InTeS (Cmcm)

The starting structure is a calculated one from the Alexandria database (agm001032897).

The geometry is from PBEsol (our DFT code, 420 eV cutoff) under symmetry constraints. Values from the machine-learned potential SevenNet-0 follow a separate relaxation.

Computing times, on virtual CPUs of a shared AMD EPYC server
Method | k-points | One run
PBEsol (our DFT code) | 11×11×7 | 72 s on 1 CPU
r2SCAN (VASP) | 11×11×7 | not given
mBEEF (VASP) | 11×11×7 | not given
HSE06 (our DFT code) | 10×10×7 | 61 s on 12 CPUs
HSE12s+SOC (our DFT code) | 10×10×7 | 4.7 min on 16 CPUs
SevenNet-0 | n/a | under 1 s on 1 CPU
One run is the wall time to compute the 6-atom cell from scratch, at fixed geometry with those k-points, plus any analysis of its bands, orbitals and charges, which differs between methods.

The formation energy's elemental references include the S8 molecule. The density of states is a broadened average over interpolated bands, and can be 20% or more from the value at the Fermi level itself.

Method | Formation energy (eV/atom) | Volume per atom (Å³) | Density of states at E_F (states/eV per atom) | Highest phonon at Γ (cm⁻¹)
PBEsol | −0.346 | 25.73 | 0.16 | 241
SevenNet-0 | −0.411 | 28.33 | n/a | 228

It has no band gap in PBEsol, and the states at the Fermi level are mainly Te p and In s. It has none in HSE06 or HSE12s+SOC either.

At 0 K, PBEsol finds almost no stiffness against one strain.

{"space_group": "Cmcm (No. 63)", "abc_angstrom": [3.969, 13.947, 5.576], "angles": [90, 90, 90], "sites": [["S", "4c", 0, 0.1981, 0.25], ["In", "4c", 0, 0.181, 0.75], ["Te", "4c", 0, 0.4788, 0.25]]}